Relaxed structures: MgCuZnO3

Films of MgCuZnO3 with (11-20) faces were cut to different thicknesses. Each has the bulk's composition, and bare surfaces. Indices refer to the conventional cell of the ordered crystal (P3m1). The in-plane lattice was held at the bulk's, and all atoms relaxed.

The (11-20) surface of MgCuZnO3 (P3m1), 4.8 Å film, spin-polarized, relaxed in PBEsol:
18
Lattice="7.7767 0 0 0 5.5643 0 0 0 16.2123" pbc="T T F"
O 3.238 0.837 6.503
O 5.877 2.688 6.523
O 0.727 4.582 6.49
Mg 2.612 4.64 6.573
Zn 7.69 2.957 6.717
Cu 5.005 1.123 6.8
O 0.661 1.795 8.106
Mg 2.622 1.805 8.106
O 3.273 3.652 8.106
Cu 5.282 3.677 8.106
Zn 0.062 5.509 8.106
O 5.846 5.553 8.106
Cu 5.005 1.123 9.412
Zn 7.69 2.957 9.495
Mg 2.612 4.64 9.639
O 3.238 0.837 9.709
O 5.877 2.688 9.689
O 0.727 4.582 9.722

The (11-20) surface of MgCuZnO3 (P3m1), 6.4 Å film, spin-polarized, relaxed in PBEsol:
24
Lattice="7.7767 0 0 0 5.5643 0 0 0 17.8185" pbc="T T F"
O 0.701 4.569 6.434
O 3.256 0.872 6.519
O 5.873 2.658 6.536
Mg 2.586 4.686 6.537
Zn 7.682 2.957 6.829
Cu 5.028 1.091 6.88
Cu 5.221 3.698 8.012
Zn 0.036 5.534 7.97
Mg 2.647 1.845 8.102
O 3.231 3.707 8.064
O 5.845 5.532 8.129
O 0.667 1.803 8.16
O 5.845 2.75 9.69
O 0.667 4.585 9.658
Mg 2.647 4.627 9.717
O 3.231 0.925 9.755
Cu 5.221 0.916 9.807
Zn 0.036 2.751 9.849
Cu 5.028 3.873 10.939
Zn 7.682 0.174 10.99
Mg 2.586 1.904 11.281
O 3.256 3.654 11.299
O 5.873 5.44 11.283
O 0.701 1.787 11.384

The (11-20) surface of MgCuZnO3 (P3m1), 8.0 Å film, spin-polarized, relaxed in PBEsol:
30
Lattice="7.7767 0 0 0 5.5643 0 0 0 19.4246" pbc="T T F"
O 3.282 0.863 6.49
O 0.713 4.6 6.451
Mg 2.599 4.685 6.54
O 5.835 2.724 6.627
Zn 7.656 3.002 6.787
Cu 5.041 1.113 6.881
Zn 0.054 5.527 8.036
O 0.668 1.811 8.087
Mg 2.642 1.838 8.063
O 3.214 3.702 8.074
O 5.86 5.517 8.095
Cu 5.2 3.692 8.18
O 3.184 0.927 9.712
Cu 5.169 0.861 9.712
Zn 0.04 2.735 9.712
O 5.855 2.695 9.712
O 0.636 4.608 9.712
Mg 2.633 4.62 9.712
Cu 5.2 3.692 11.245
O 0.668 1.811 11.338
O 5.86 5.517 11.33
Mg 2.642 1.838 11.362
O 3.214 3.702 11.351
Zn 0.054 5.527 11.388
Cu 5.041 1.113 12.544
Zn 7.656 3.002 12.638
O 5.835 2.724 12.798
O 3.282 0.863 12.935
Mg 2.599 4.685 12.885
O 0.713 4.6 12.973

The (11-20) surface of MgCuZnO3 (P3m1), 9.6 Å film, spin-polarized, relaxed in PBEsol:
36
Lattice="7.7767 0 0 0 5.5643 0 0 0 21.0308" pbc="T T F"
O 0.674 4.586 6.443
O 3.233 0.88 6.478
Mg 2.561 4.694 6.521
O 5.84 2.646 6.62
Zn 7.651 2.976 6.818
Cu 4.989 1.064 6.897
O 3.232 3.716 8.036
Zn 0.045 5.539 8.018
O 0.669 1.813 8.13
Mg 2.639 1.858 8.072
Cu 5.228 3.718 8.094
O 5.85 5.55 8.157
O 3.217 0.941 9.708
O 5.845 2.759 9.697
O 0.673 4.6 9.666
Mg 2.672 4.632 9.687
Cu 5.215 0.928 9.791
Zn 0.037 2.744 9.774
Cu 5.215 3.71 11.24
Mg 2.672 1.85 11.344
O 3.217 3.724 11.322
Zn 0.037 5.527 11.256
O 5.845 5.541 11.334
O 0.673 1.818 11.364
Cu 5.228 0.935 12.937
O 5.85 2.767 12.874
O 0.669 4.596 12.901
O 3.232 0.934 12.995
Zn 0.045 2.756 13.012
Mg 2.639 4.64 12.959
Cu 4.989 3.846 14.133
Zn 7.651 0.193 14.213
O 5.84 5.429 14.411
Mg 2.561 1.912 14.51
O 0.674 1.803 14.588
O 3.233 3.662 14.553
